Relaxed structures: TiWB2

Films of TiWB2 with (110) faces were cut to different thicknesses. Each has the bulk's composition, and bare surfaces. Indices refer to the conventional cell of the ordered crystal (Amm2). The in-plane lattice was held at the bulk's, and all atoms relaxed.

TiWB2 (Amm2), relaxed in PBEsol:
{"group": "Amm2", "cell": {"a": 3.06, "b": 3.156, "c": 8.369}, "sites": [["B", "2a", 0, 0, 0.7072], ["B", "2b", 0.5, 0, 0.5857], ["Ti", "2a", 0, 0, 0.0004], ["W", "2b", 0.5, 0, 0.2934]]}

The (110) surface of TiWB2 (Amm2), 4.4 Å film, relaxed in PBEsol:
16
Lattice="8.3682 0 0 0 4.3964 0 0 0 16.2956" pbc="T T F"
Ti 4.187 1.135 6.581
B 6.486 1.153 6.559
B 3.55 3.378 6.647
W 5.842 3.343 6.704
B 7.681 0.089 7.416
Ti 0.016 2.281 7.497
B 2.447 2.27 7.471
W 1.812 0.076 7.599
W 5.996 1.193 8.696
Ti 4.2 3.385 8.798
B 6.631 3.395 8.824
B 3.497 1.18 8.88
W 1.658 2.323 9.591
B 7.734 2.288 9.649
Ti 0.003 0.134 9.715
B 2.302 0.117 9.736

The (110) surface of TiWB2 (Amm2), 5.5 Å film, relaxed in PBEsol:
20
Lattice="8.3682 0 0 0 4.3964 0 0 0 17.3942" pbc="T T F"
Ti 4.169 1.138 6.499
B 6.531 1.15 6.547
W 5.863 3.342 6.616
B 3.521 3.369 6.583
B 7.68 0.079 7.499
B 2.436 2.262 7.476
Ti 0.016 2.262 7.582
W 1.777 0.077 7.71
B 3.482 1.201 8.697
W 5.908 1.201 8.697
Ti 4.218 3.399 8.697
B 6.643 3.399 8.697
W 1.777 2.326 9.684
Ti 0.016 0.141 9.812
B 2.436 0.141 9.918
B 7.68 2.323 9.895
B 6.531 1.252 10.848
B 3.521 3.43 10.811
W 5.863 3.457 10.779
Ti 4.169 1.264 10.895

The (110) surface of TiWB2 (Amm2), 6.6 Å film, relaxed in PBEsol:
24
Lattice="8.3682 0 0 0 4.3964 0 0 0 18.4927" pbc="T T F"
Ti 4.168 1.14 6.542
B 6.493 1.153 6.55
W 5.849 3.338 6.642
B 3.532 3.37 6.632
B 7.673 0.098 7.428
Ti 0.002 2.276 7.516
B 2.412 2.284 7.45
W 1.801 0.091 7.672
B 6.652 3.402 8.69
B 3.495 1.203 8.758
W 5.918 1.207 8.751
Ti 4.22 3.402 8.77
Ti 0.036 0.134 9.723
W 1.734 2.328 9.742
B 7.68 2.333 9.735
B 2.468 0.133 9.803
W 5.985 3.445 10.82
Ti 4.186 1.259 10.977
B 6.596 1.252 11.042
B 3.489 3.438 11.065
W 1.665 0.198 11.85
B 7.716 0.166 11.861
B 2.309 2.383 11.943
Ti 8.352 2.396 11.951
